Relaxed structures: WMoS3Te

In WMoS3Te, one Te atom in 4 was replaced by Cl, I or Bi. All runs used one cell of 24 atoms, in which the atoms and the lattice relaxed.

Cl substituting for Te in WMoS3Te (P3m1), 1 in 4, relaxed in PBE+D3(BJ) (VASP):
{"group": "P3m1", "cell": {"a": 6.4, "c": 12.572}, "sites": [["Cl", "1a", 0, 0, 0.1265], ["Mo", "1c", "2/3", "1/3", 0.2679], ["Mo", "3d", 0.1569, 0.3138, 0.2673], ["S", "1a", 0, 0, 0.3971], ["S", "1c", "2/3", "1/3", 0.6191], ["S", "1c", "2/3", "1/3", 0.8673], ["S", "3d", 0.0072, 0.5036, 0.3851], ["S", "3d", 0.1663, 0.3327, 0.8674], ["S", "3d", 0.1668, 0.3337, 0.6193], ["Te", "3d", 0.5, 0, 0.1103], ["W", "1a", 0, 0, 0.7433], ["W", "3d", 0.5, 0, 0.7435]]}

I substituting for Te in WMoS3Te (P3m1), 1 in 4, relaxed in PBE+D3(BJ) (VASP):
{"group": "P3m1", "cell": {"a": 6.449, "c": 12.539}, "sites": [["I", "1a", 0, 0, 0.1068], ["Mo", "1c", "2/3", "1/3", 0.2695], ["Mo", "3d", 0.1664, 0.3328, 0.2692], ["S", "1a", 0, 0, 0.3894], ["S", "1c", "2/3", "1/3", 0.6198], ["S", "1c", "2/3", "1/3", 0.8674], ["S", "3d", 0.0027, 0.5014, 0.3896], ["S", "3d", 0.1667, 0.3334, 0.6198], ["S", "3d", 0.1667, 0.3335, 0.8674], ["Te", "3d", 0.5004, 0.0009, 0.1114], ["W", "1a", 0, 0, 0.7437], ["W", "3d", 0.5001, 0.0001, 0.7437]]}

Bi substituting for Te in WMoS3Te (P3m1), 1 in 4, relaxed in PBE+D3(BJ) (VASP):
{"group": "P3m1", "cell": {"a": 6.435, "c": 12.62}, "sites": [["Bi", "1a", 0, 0, 0.0955], ["Mo", "1c", "2/3", "1/3", 0.2728], ["Mo", "3d", 0.1654, 0.3308, 0.2732], ["S", "1a", 0, 0, 0.3923], ["S", "1c", "2/3", "1/3", 0.6183], ["S", "1c", "2/3", "1/3", 0.8648], ["S", "3d", 0.001, 0.5005, 0.3917], ["S", "3d", 0.1666, 0.3331, 0.6184], ["S", "3d", 0.1671, 0.3342, 0.8645], ["Te", "3d", 0.0005, 0.5003, 0.1157], ["W", "1a", 0, 0, 0.7417], ["W", "3d", 0.5001, 0.0002, 0.7414]]}
